Relaxed structures: Zn3SeTe2

One point defect at a time was put into Zn3SeTe2: Te-on-Se antisite; Se-on-Te antisite (site 1 of 2); Se interstitial. The perfect cell has 24 atoms. Its lattice was held, and the atoms relaxed.

A neutral Te-on-Se antisite in Zn3SeTe2 (P3m1), 24-atom cell, relaxed in r2SCAN (VASP):
{"group": "P3m1", "cell": {"a": 8.446, "c": 10.324}, "sites": [["Se", "3d", 0.5001, 0.0003, 0.0847], ["Te", "1a", 0, 0, 0.083], ["Te", "1b", "1/3", "2/3", 0.7602], ["Te", "1c", "2/3", "1/3", 0.4071], ["Te", "3d", 0.1683, 0.3365, 0.4128], ["Te", "3d", 0.3371, 0.1685, 0.7523], ["Zn", "1a", 0, 0, 0.8311], ["Zn", "1b", "1/3", "2/3", 0.5073], ["Zn", "1c", "2/3", "1/3", 0.1533], ["Zn", "3d", 0.1731, 0.3462, 0.1576], ["Zn", "3d", 0.3346, 0.1673, 0.4981], ["Zn", "3d", 0.5001, 0.0003, 0.8473]]}

A neutral Te-on-Se antisite in Zn3SeTe2 (P3m1), 24-atom cell, relaxed in PBE (VASP):
{"group": "P3m1", "cell": {"a": 8.546, "c": 10.447}, "sites": [["Se", "3d", 0.5001, 0.0002, 0.0846], ["Te", "1a", 0, 0, 0.0829], ["Te", "1b", "1/3", "2/3", 0.7597], ["Te", "1c", "2/3", "1/3", 0.4076], ["Te", "3d", 0.1682, 0.3364, 0.4129], ["Te", "3d", 0.3371, 0.1685, 0.7522], ["Zn", "1a", 0, 0, 0.8309], ["Zn", "1b", "1/3", "2/3", 0.5067], ["Zn", "1c", "2/3", "1/3", 0.1541], ["Zn", "3d", 0.173, 0.346, 0.1578], ["Zn", "3d", 0.3346, 0.1673, 0.4981], ["Zn", "3d", 0.5001, 0.0002, 0.8471]]}

A neutral Se-on-Te antisite (site 1 of 2) in Zn3SeTe2 (P3m1), 24-atom cell, relaxed in r2SCAN (VASP):
{"group": "P3m1", "cell": {"a": 8.446, "c": 10.324}, "sites": [["Se", "1a", 0, 0, 0.0871], ["Se", "1b", "1/3", "2/3", 0.7573], ["Se", "3d", 0.0028, 0.5014, 0.0804], ["Te", "1c", "2/3", "1/3", 0.4064], ["Te", "3d", 0.1685, 0.3371, 0.4129], ["Te", "3d", 0.3336, 0.1668, 0.7556], ["Zn", "1a", 0, 0, 0.8479], ["Zn", "1b", "1/3", "2/3", 0.5154], ["Zn", "1c", "2/3", "1/3", 0.1485], ["Zn", "3d", 0.0135, 0.5067, 0.8412], ["Zn", "3d", 0.1681, 0.3362, 0.1555], ["Zn", "3d", 0.3332, 0.1666, 0.5002]]}

A neutral Se-on-Te antisite (site 1 of 2) in Zn3SeTe2 (P3m1), 24-atom cell, relaxed in PBE (VASP):
{"group": "P3m1", "cell": {"a": 8.546, "c": 10.447}, "sites": [["Se", "1a", 0, 0, 0.7574], ["Se", "1c", "2/3", "1/3", 0.0866], ["Se", "3d", 0.1654, 0.3308, 0.0806], ["Te", "1b", "1/3", "2/3", 0.4073], ["Te", "3d", 0.0002, 0.5001, 0.7553], ["Te", "3d", 0.3296, 0.1648, 0.4129], ["Zn", "1a", 0, 0, 0.5153], ["Zn", "1b", "1/3", "2/3", 0.15], ["Zn", "1c", "2/3", "1/3", 0.8473], ["Zn", "3d", 0.1603, 0.3206, 0.8412], ["Zn", "3d", 0.3312, 0.1656, 0.1553], ["Zn", "3d", 0.5003, 0.0005, 0.5]]}

A neutral Se interstitial in Zn3SeTe2 (P3m1), 24-atom cell, relaxed in r2SCAN (VASP):
25
Lattice="8.4465 0 0 -4.2232 7.3149 0 0 0 10.3244" pbc="T T T"
Se -1.112 6.387 0.484
Se 4.118 2.384 0.895
Se -0.12 2.481 0.851
Se 2.036 6.091 0.891
Se -3.455 6.483 0.876
Zn 6.25 1.201 1.56
Zn 1.905 1.305 1.69
Zn 0.075 4.721 1.701
Zn 3.98 4.59 1.832
Te 6.435 1.212 4.156
Te 2.134 1.184 4.272
Te -0.01 4.837 4.29
Te 4.165 4.782 4.397
Zn 4.334 0.017 5.025
Zn 6.327 3.587 5.205
Zn -4.196 7.267 5.185
Zn 2.055 3.583 5.295
Te 4.489 0.116 7.612
Te -2.061 3.631 7.814
Te -4.069 7.277 7.792
Te 2.118 3.658 7.889
Zn -1.786 6.116 8.45
Zn 0.029 2.39 8.743
Zn 4.244 2.463 8.768
Zn 2.234 6.11 8.764

A neutral Se interstitial in Zn3SeTe2 (P3m1), 24-atom cell, relaxed in PBE (VASP):
25
Lattice="8.546 0 0 -4.273 7.401 0 0 0 10.4468" pbc="T T T"
Se -1.112 6.475 0.487
Se 4.159 2.402 0.907
Se -0.11 2.506 0.862
Se 2.075 6.189 0.891
Se -3.512 6.552 0.859
Zn 6.324 1.229 1.588
Zn 1.92 1.293 1.719
Zn 0.09 4.78 1.713
Zn 4.063 4.63 1.867
Te 6.5 1.227 4.214
Te 2.153 1.197 4.327
Te -0.005 4.886 4.337
Te 4.218 4.847 4.457
Zn 4.374 0.008 5.082
Zn 6.402 3.631 5.268
Zn -4.252 7.363 5.259
Zn 2.086 3.626 5.357
Te 4.528 0.121 7.7
Te -2.085 3.666 7.906
Te -4.118 7.357 7.891
Te 2.138 3.708 7.979
Zn -1.807 6.177 8.553
Zn 0.032 2.415 8.845
Zn 4.285 2.499 8.868
Zn 2.247 6.194 8.858
